Crystal record: TiAlO3 (R32)

The starting structure is that of Al2O3 (R-3c), with 1/2 of the Al replaced by Ti in one ordered arrangement.

Method
The geometry is from PBEsol (VASP, 520 eV cutoff) under symmetry constraints. Single-point runs followed with SCAN (VASP). Values from the machine-learned potential SevenNet-0 follow a separate relaxation.

Computing times, on virtual CPUs of a shared server
Method | k-points | One run
PBEsol (VASP) | 8×8×8 | 86 s on 6 CPUs
SCAN (VASP) | 8×8×8 | 14 min on 2 CPUs
SevenNet-0 | n/a | under 1 s on 1 CPU
One run is the wall time to compute the 10-atom cell from scratch, at fixed geometry with those k-points, plus any analysis of its bands, orbitals and charges, which differs between methods.

The density of states is a broadened average over interpolated bands, and can be 20% or more from the value at the Fermi level itself. The k-mesh alone can make changes of about 3% in the density of states, so its trend here is hardly resolved. A review of the runs doubts the density of states, as the average over energy may be far from the value at the Fermi level itself, and can even change the other way.

Properties
Property | Method and value
Band gap (eV) | PBEsol gives 0.00, SCAN gives 0.18
Formation energy (eV/atom) | PBEsol gives −2.992, SevenNet-0 gives −2.924
Volume per atom (Å³) | PBEsol gives 9.42, SevenNet-0 gives 9.71
Bulk modulus (GPa) | SevenNet-0 gives 202
Density of states at E_F (states/eV per atom) | PBEsol gives 0.41

It has no band gap in PBEsol, and the states at the Fermi level are mainly Ti d.

Stability
At 0 K, SevenNet-0 finds no imaginary vibration in a supercell of 80 atoms. In PBEsol another structure, of space group R-3, lies 26 meV/atom lower.

Structure
The crystal is trigonal, R32 (No. 155, hexagonal axes), with a = 4.991 Å, c = 13.103 Å. Its sites are O 9d (0, 0.6681, 0), 9e (0, 0.2918, 1/2); Al 6c (0, 0, 0.3986); Ti 6c (0, 0, 0.0960).